Relaxed structures: LaNiCuGa

Films of LaNiCuGa with (11-20) faces were cut to different thicknesses. Each has the bulk's composition, and bare surfaces. The in-plane lattice was held at the bulk's, and all atoms relaxed.

LaNiCuGa (R3m), relaxed in PBEsol:
{"group": "R3m", "cell": {"a": 4.196, "c": 14.439}, "sites": [["Cu", "3a", 0, 0, 0.8022], ["Ga", "3a", 0, 0, 0.5114], ["La", "3a", 0, 0, 0.0005], ["Ni", "3a", 0, 0, 0.1926]]}

LaNiCuGa (R3m), relaxed in r2SCAN+rVV10:
{"group": "R3m", "cell": {"a": 4.203, "c": 14.629}, "sites": [["Cu", "3a", 0, 0, 0.803], ["Ga", "3a", 0, 0, 0.5122], ["La", "3a", 0, 0, 0.0001], ["Ni", "3a", 0, 0, 0.1913]]}

The (11-20) surface of LaNiCuGa (R3m), 4.2 Å film, relaxed in r2SCAN:
8
Lattice="6.9159 -0.049 0 -1.7319 5.1993 0 0 0 15.0978" pbc="T T F"
Cu 4.627 0.475 6.463
Ga -0.867 2.683 6.477
La 2.546 2.586 6.689
Ni 0.534 4.651 6.686
La 6.87 -0.038 8.409
Ni 4.858 2.027 8.412
Ga 3.457 0.058 8.621
Cu 0.303 3.099 8.635

The (11-20) surface of LaNiCuGa (R3m), 4.2 Å film, relaxed in PBEsol:
8
Lattice="6.829 0.0001 0 -1.6738 5.1216 0 0 0 15.0978" pbc="T T F"
Cu 4.583 0.486 6.46
Ga -0.836 2.637 6.462
La 2.534 2.573 6.719
Ni 0.548 4.615 6.681
La 6.785 0.012 8.379
Ni 4.799 2.055 8.417
Ga 3.415 0.077 8.636
Cu 0.331 3.047 8.638

The (11-20) surface of LaNiCuGa (R3m), 4.2 Å film, relaxed in r2SCAN+rVV10:
8
Lattice="6.8797 -0.0387 0 -1.7153 5.1696 0 0 0 15.0978" pbc="T T F"
Cu 4.613 0.476 6.466
Ga -0.862 2.667 6.477
La 2.537 2.574 6.675
Ni 0.532 4.633 6.683
La 6.834 -0.03 8.422
Ni 4.83 2.029 8.415
Ga 3.436 0.063 8.621
Cu 0.315 3.08 8.632

The (11-20) surface of LaNiCuGa (R3m), 6.3 Å film, relaxed in r2SCAN:
12
Lattice="6.9159 -0.049 0 -1.7319 5.1993 0 0 0 17.1955" pbc="T T F"
La 2.517 2.566 6.346
Cu 4.594 0.591 6.584
Ga 5.989 2.629 6.554
Ni 0.812 4.386 6.631
Ga 3.16 0.364 8.598
Ni 4.727 2.245 8.598
Cu 0.434 3.006 8.598
La 5.126 5.079 8.598
Cu 4.594 0.591 10.611
Ga 5.989 2.629 10.642
Ni 0.812 4.386 10.564
La 2.517 2.566 10.849

The (11-20) surface of LaNiCuGa (R3m), 6.3 Å film, relaxed in PBEsol:
12
Lattice="6.829 0.0001 0 -1.6738 5.1216 0 0 0 17.1955" pbc="T T F"
La 2.516 2.541 6.406
Ga 5.906 2.661 6.55
Cu 4.579 0.578 6.577
Ni 0.775 4.381 6.628
Ga 3.195 0.306 8.598
Ni 4.649 2.26 8.598
Cu 0.454 2.965 8.598
La 5.122 5.085 8.598
Cu 4.579 0.578 10.619
Ga 5.906 2.661 10.646
Ni 0.775 4.381 10.568
La 2.516 2.541 10.79

The (11-20) surface of LaNiCuGa (R3m), 6.3 Å film, relaxed in r2SCAN+rVV10:
12
Lattice="6.8797 -0.0387 0 -1.7153 5.1696 0 0 0 17.1955" pbc="T T F"
La 2.505 2.549 6.343
Cu 4.582 0.587 6.585
Ga 5.957 2.63 6.551
Ni 0.802 4.377 6.632
Ga 3.152 0.361 8.598
Ni 4.709 2.236 8.598
Cu 0.442 2.991 8.598
La 5.105 5.062 8.598
Cu 4.582 0.587 10.61
Ga 5.957 2.63 10.645
Ni 0.802 4.377 10.563
La 2.505 2.549 10.853

The (11-20) surface of LaNiCuGa (R3m), 8.4 Å film, relaxed in r2SCAN:
16
Lattice="6.9159 -0.049 0 -1.7319 5.1993 0 0 0 19.2933" pbc="T T F"
La 2.523 2.542 6.376
Cu 4.599 0.573 6.539
Ga 6 2.658 6.518
Ni 0.804 4.384 6.627
La 5.158 5.134 8.537
Ga 3.27 0.192 8.639
Ni 4.805 2.097 8.557
Cu 0.354 3.112 8.679
Cu 4.678 0.487 10.614
Ga 5.862 2.768 10.654
Ni 0.481 4.721 10.736
La 2.566 2.559 10.756
Ni 5.128 1.759 12.666
Ga 3.408 0.082 12.776
Cu 0.275 3.197 12.754
La 5.115 5.117 12.918

The (11-20) surface of LaNiCuGa (R3m), 8.4 Å film, relaxed in PBEsol:
16
Lattice="6.829 0.0001 0 -1.6738 5.1216 0 0 0 19.2933" pbc="T T F"
Cu 4.57 0.564 6.545
La 2.519 2.535 6.471
Ga 5.927 2.673 6.515
Ni 0.744 4.41 6.642
La 5.144 5.116 8.525
Ni 4.746 2.108 8.565
Ga 3.266 0.171 8.65
Cu 0.396 3.047 8.671
Cu 4.647 0.486 10.623
Ga 5.844 2.732 10.643
Ni 0.494 4.669 10.728
La 2.567 2.555 10.768
Ni 4.996 1.849 12.652
Cu 0.319 3.124 12.748
Ga 3.35 0.112 12.779
La 5.097 5.096 12.822

The (11-20) surface of LaNiCuGa (R3m), 8.4 Å film, relaxed in r2SCAN+rVV10:
16
Lattice="6.8797 -0.0387 0 -1.7153 5.1696 0 0 0 19.2933" pbc="T T F"
La 2.512 2.524 6.382
Cu 4.587 0.567 6.546
Ga 5.965 2.66 6.52
Ni 0.789 4.381 6.634
La 5.141 5.119 8.539
Ga 3.263 0.187 8.645
Ni 4.778 2.096 8.56
Cu 0.364 3.089 8.676
Cu 4.662 0.485 10.617
Ga 5.845 2.752 10.649
Ni 0.48 4.701 10.734
La 2.559 2.554 10.754
Ni 5.087 1.777 12.659
Cu 0.29 3.171 12.747
Ga 3.383 0.094 12.774
La 5.094 5.09 12.911

The (11-20) surface of LaNiCuGa (R3m), 10.5 Å film, relaxed in r2SCAN:
20
Lattice="6.9159 -0.049 0 -1.7319 5.1993 0 0 0 21.3911" pbc="T T F"
La 2.527 2.523 6.322
Cu 4.599 0.559 6.544
Ga 6.017 2.62 6.507
Ni 0.817 4.363 6.62
La 5.154 5.121 8.531
Ga 3.227 0.258 8.62
Ni 4.85 2.075 8.583
Cu 0.34 3.103 8.657
Cu 4.63 0.556 10.696
La 2.587 2.645 10.696
Ga 5.913 2.687 10.696
Ni 0.593 4.598 10.696
Cu 0.34 3.103 12.734
Ga 3.227 0.258 12.771
Ni 4.85 2.075 12.808
La 5.154 5.121 12.86
Cu 4.599 0.559 14.847
Ni 0.817 4.363 14.771
Ga 6.017 2.62 14.884
La 2.527 2.523 15.069

The (11-20) surface of LaNiCuGa (R3m), 10.5 Å film, relaxed in PBEsol:
20
Lattice="6.829 0.0001 0 -1.6738 5.1216 0 0 0 21.3911" pbc="T T F"
La 2.522 2.529 6.421
Ga 5.926 2.649 6.513
Cu 4.562 0.559 6.553
Ni 0.746 4.392 6.636
La 5.145 5.106 8.536
Ga 3.242 0.217 8.635
Ni 4.783 2.094 8.601
Cu 0.378 3.04 8.655
Cu 4.611 0.545 10.696
La 2.587 2.614 10.696
Ga 5.88 2.675 10.696
Ni 0.599 4.554 10.696
Cu 0.378 3.04 12.736
Ga 3.242 0.217 12.756
Ni 4.783 2.094 12.79
La 5.145 5.106 12.855
Cu 4.562 0.559 14.838
Ni 0.746 4.392 14.755
Ga 5.926 2.649 14.879
La 2.522 2.529 14.97

The (11-20) surface of LaNiCuGa (R3m), 10.5 Å film, relaxed in r2SCAN+rVV10:
20
Lattice="6.8797 -0.0387 0 -1.7153 5.1696 0 0 0 21.3911" pbc="T T F"
La 2.518 2.51 6.332
Ga 5.979 2.623 6.514
Cu 4.585 0.553 6.555
Ni 0.798 4.36 6.631
La 5.138 5.103 8.538
Ga 3.221 0.251 8.628
Ni 4.822 2.076 8.59
Cu 0.351 3.08 8.66
Cu 4.613 0.553 10.696
La 2.58 2.636 10.696
Ga 5.895 2.674 10.696
Ni 0.584 4.584 10.696
Cu 0.351 3.08 12.731
Ga 3.221 0.251 12.763
Ni 4.822 2.076 12.801
La 5.138 5.103 12.853
Cu 4.585 0.553 14.836
Ni 0.798 4.36 14.76
Ga 5.979 2.623 14.877
La 2.518 2.51 15.059
